Mg3Pt2Al4 (C2/m)

This crystal was built from Mg3Pt2Ga4 (C2/m) by replacing Ga by Al.

How was it computed?
r2SCAN: meta-GGA DFT (VASP), gave the structure
PBEsol: plane-wave DFT (VASP), relaxed for itself
SevenNet-0: machine-learned potential, relaxed for itself
BEEF-vdW: plane-wave DFT (VASP), relaxed for itself

Computing times, on virtual CPUs of a shared Intel Xeon server
Method | k-points | One run
r2SCAN (VASP) | 9×9×5 | not given
r2SCAN (GPAW) | 9×9×5 | 5.2 min on 8 CPUs
PBEsol (VASP) | 9×9×5 | not given
BEEF-vdW (VASP) | 9×9×5 | not given
TPSS (VASP) | 9×9×5 | not given
SevenNet-0 | n/a | under 1 s on 1 CPU
One run is the wall time to compute the 9-atom cell from scratch, at fixed geometry with those k-points, plus any analysis of its bands, orbitals and charges, which differs between methods.

BEEF-vdW is a GGA with nonlocal correlation for dispersion forces, fitted with surface chemistry in mind. The density of states is a broadened average over interpolated bands, and can be 20% or more from the value at the Fermi level itself.

Where are the atoms?
The crystal is monoclinic (C2/m). Its primitive cell in extended XYZ format, in Å:
9
Lattice="4.8408 -2.1864 -0.0598 4.8408 2.1864 -0.0598 -4.0812 0 7.2538" pbc="T T T"
Mg 0 0 0
Mg 2.002 0 2.302
Mg 3.599 0 4.833
Al -0.734 0 3.084
Al 6.334 0 4.05
Al -0.906 0 7.022
Al 6.506 0 0.112
Pt 0.812 0 5.215
Pt 4.788 0 1.919

What does the calculation predict?
Method | Formation energy (eV/atom) | Volume per atom (Å³) | Bulk modulus (GPa) | Density of states at E_F (states/eV per atom)
r2SCAN | −0.623 | 16.94 | n/a | 0.28
PBEsol | −0.568 | 16.87 | n/a | 0.30
SevenNet-0 | −0.623 | 17.00 | 81 | n/a
BEEF-vdW | −0.541 | 17.33 | n/a | 0.30

It has no band gap in r2SCAN, and the states at the Fermi level are mainly Pt d, Pt p and Al p.

What is known of its stability?
At 0 K, SevenNet-0 finds no imaginary vibration in a supercell of 72 atoms.